Crystal record: Ge4Zn2O4BrCl3 (P1)

This crystal was built from Sn2ZnO2Cl2 (C2/m) by replacing Sn by Ge, then replacing 25% of the Cl by Br in an ordered pattern.

Structure relaxed by r2SCAN+rVV10 in the program VASP. Also run on that structure: the hybrid HSE06 (VASP). Relaxed separately: rev-vdW-DF2 (VASP).

Computing times, on virtual CPUs of a shared Intel Xeon server
Method | k-points | One run
r2SCAN+rVV10 (VASP) | 4×4×4 | 3.6 min on 16 CPUs
rev-vdW-DF2 (VASP) | 4×4×4 | 2 min on 8 CPUs
HSE06 (VASP) | 2×2×2 | 2.6 min on 16 CPUs
One run is the wall time to compute the 14-atom cell from scratch, at fixed geometry with those k-points, plus any analysis of its bands, orbitals and charges, which differs between methods.

The formation energy's elemental references include the Br2 molecule.

The crystal is triclinic (P1). Its primitive cell in extended XYZ format, in Å:
14
Lattice="5.8575 1.7101 -0.0807 -1.5217 -1.7104 -6.1683 0 6.8404 0.0003" pbc="T T T"
O 0.536 1.712 -5.81
O 0.526 5.128 -5.832
O 3.797 1.703 -0.413
O 3.807 5.136 -0.397
Br 0.334 1.712 -1.871
Cl 0.319 5.127 -1.7
Cl 4.011 1.704 -4.534
Cl 4.013 5.136 -4.51
Zn 4.331 6.825 -6.232
Zn 4.339 3.437 -6.216
Ge 3.068 6.84 -1.354
Ge 3.059 3.424 -1.344
Ge 1.278 3.429 -4.886
Ge 1.269 -0.012 -4.891

Zn has 1 Br at 2.58 to 2.59, 3 Cl at 2.43 to 2.44 and 2 O at 2.08 to 2.09 Å; Ge has 3 O at 1.96 to 2.09 Å.

Method | Band gap (eV) | Formation energy (eV/atom) | Volume per atom (Å³) | Harmonic-mean electron mass (m_e)
r2SCAN+rVV10 | 2.70 | −1.259 | 17.71 | 0.637
HSE06 | 3.40 | n/a | n/a | n/a
rev-vdW-DF2 | 2.43 | −1.246 | 17.96 | 0.531

In r2SCAN+rVV10 the valence edge is mainly O p and Ge s; the conduction edge is mainly Ge p.